Relaxed structures: CrIr3

The amount of Pt in CrIr3 was varied, by putting it in place of one Cr atom in cells of 36 and 16 atoms. In each cell the atoms and the lattice relaxed.

Pt substituting for Cr in CrIr3 (Pm-3m), 11.1% Pt, spin-polarized, relaxed in r2SCAN:
{"group": "R-3", "cell": {"a": 9.346, "c": 19.818}, "sites": [["Cr", "6c", 0, 0, 0.3336], ["Cr", "18f", 0.0006, 0.3326, 0.2218], ["Ir", "9e", 0, 0.5, 0], ["Ir", "18f", 0.0001, 0.8337, 0.5554], ["Ir", "18f", 0.0003, 0.8335, 0.2222], ["Ir", "18f", 0.0004, 0.1687, 0.1121], ["Ir", "18f", 0.0041, 0.5021, 0.3333], ["Pt", "3a", 0, 0, 0]]}

Pt substituting for Cr in CrIr3 (Pm-3m), 11.1% Pt, spin-polarized, relaxed in PBEsol:
{"group": "R-3", "cell": {"a": 9.268, "c": 19.662}, "sites": [["Cr", "6c", 0, 0, 0.3338], ["Cr", "18f", 0.0002, 0.6661, 0.445], ["Ir", "9e", 0, 0.5, 0], ["Ir", "18f", 0.0002, 0.8338, 0.5554], ["Ir", "18f", 0.0002, 0.8334, 0.2223], ["Ir", "18f", 0.0003, 0.1695, 0.113], ["Ir", "18f", 0.0062, 0.5033, 0.3334], ["Pt", "3a", 0, 0, 0]]}

Pt substituting for Cr in CrIr3 (Pm-3m), 25% Pt, spin-polarized, relaxed in r2SCAN:
{"group": "Im-3m", "cell": {"a": 7.649}, "sites": [["Cr", "6b", 0, 0, 0.5], ["Ir", "24h", 0, 0.252, 0.252], ["Pt", "2a", 0, 0, 0]]}

Pt substituting for Cr in CrIr3 (Pm-3m), 25% Pt, spin-polarized, relaxed in PBEsol:
{"group": "Im-3m", "cell": {"a": 7.586}, "sites": [["Cr", "6b", 0, 0, 0.5], ["Ir", "24h", 0, 0.2534, 0.2534], ["Pt", "2a", 0, 0, 0]]}
